Orthorhombic LiMnAsO4 from first principles

The starting structure is Materials Project mp-20052.

Method
VASP relaxed the atoms and the lattice in PBE+U, with PBE PAW potentials (Li_sv, O, Mn_pv, As), a 520 eV cutoff, Gaussian smearing of 0.05 eV, U = 3.9 eV on Mn d and 2×4×5 k-points along the computed cell's own vectors. r2SCAN was run once at that geometry, with no U, from the same starting spins. The spins are collinear and spin–orbit coupling is left out, so no moment has an orbital part. An atom's moment is the part within a sphere round it, so the atoms' moments needn't add up to the cell's. In a test, such moments on V to Ni lay typically 0.2 to 0.4 μB from measured ordered moments. In a test, a search of spin orders like the one below ended with antiparallel spins for three in four known antiferromagnets, and with parallel ones for seven in eight ferromagnets.

Computing times, on virtual CPUs of a shared Intel Xeon server
Method | k-points | Work | Runs | Total CPU time
PBE+U (VASP) | 2×4×5 | 1 cell of 28 atoms, relaxed | 6 | 2.4 h
r2SCAN (VASP) | 2×4×5 | 1 cell of 28 atoms, fixed geometry | 1 | 60 min
A total includes any relaxation, mostly from another method's geometry, and further runs for band edges, spin states, other properties or references, whose cells and meshes can differ.

The PBE+U formation energy is against the pure elements, each relaxed by the same method but with no U on Mn. It includes the fitted corrections of Wang et al. (2021) that the Materials Project uses: −0.687 eV for each O and −1.668 eV for each Mn. In a test on known compounds, such values lay typically 0.05 eV per atom from measured enthalpies, and over 0.18 in one case of ten. It doesn't show whether the crystal is stable against other compounds.

Structure
The crystal is orthorhombic (Pnma). Its 28-atom cell in JSON:
{"lattice_angstrom": [[10.8983, 0.0, 0.0], [0.0, 6.2355, 0.0], [0.0, 0.0, 4.9932]], "species": ["Li", "Li", "Li", "Li", "O", "O", "O", "O", "O", "O", "O", "O", "O", "O", "O", "O", "O", "O", "O", "O", "Mn", "Mn", "Mn", "Mn", "As", "As", "As", "As"], "fractional": [[0.0, 0.0, 0.0], [0.5, 0.0, 0.5], [0.0, 0.5, 0.0], [0.5, 0.5, 0.5], [0.9065, 0.75, 0.2305], [0.0935, 0.25, 0.7695], [0.4065, 0.75, 0.2695], [0.5935, 0.25, 0.7305], [0.9467, 0.25, 0.2829], [0.0533, 0.75, 0.7171], [0.5533, 0.75, 0.7829], [0.4467, 0.25, 0.2171], [0.3349, 0.5348, 0.7758], [0.1651, 0.4652, 0.2758], [0.6651, 0.0348, 0.2242], [0.8349, 0.9652, 0.7242], [0.6651, 0.4652, 0.2242], [0.8349, 0.5348, 0.7242], [0.3349, 0.9652, 0.7758], [0.1651, 0.0348, 0.2758], [0.7233, 0.75, 0.0112], [0.2233, 0.75, 0.4888], [0.2767, 0.25, 0.9888], [0.7767, 0.25, 0.5112], [0.4094, 0.75, 0.9272], [0.9094, 0.75, 0.5728], [0.5906, 0.25, 0.0728], [0.0906, 0.25, 0.4272]]}

Spin moments in μB, in the same order of atoms:
PBE+U: 0.00 0.00 0.00 0.00 0.01 0.01 −0.01 −0.01 −0.01 −0.01 0.01 0.01 0.00 0.00 0.00 0.00 0.00 0.00 0.00 0.00 4.64 −4.64 4.64 −4.64 0.01 −0.01 0.01 −0.01
r2SCAN: 0.00 0.00 0.00 0.00 0.02 0.02 −0.02 −0.02 −0.02 −0.02 0.02 0.02 0.01 −0.01 0.01 −0.01 0.01 −0.01 0.01 −0.01 4.57 −4.57 4.57 −4.57 0.01 −0.01 0.01 −0.01

Results
Property | Method and value
Net spin moment of the 28-atom cell | PBE+U gives 0.00 μB, r2SCAN gives 0.00 μB
Formation energy | PBE+U gives −2.079 eV/atom
Volume | PBE+U gives 12.12 Å³ per atom

In PBE+U the state given has antiparallel spins that cancel, and a gap at the computed k-points. Its spins started with sizes of 5 μB on Mn. The crystal was first relaxed from a start with parallel spins, and two other patterns of signs were then tried at that geometry. The lower lay 10 meV per atom of Mn below the first state, so it was relaxed in its turn and is the one given. The first had parallel spins, with a net moment of 20.00 μB for this cell. An order that wasn't tried may lie lower. The relaxation kept the symmetry of the atoms and their starting spins. Any distortions of under 0.02 Å were then averaged out.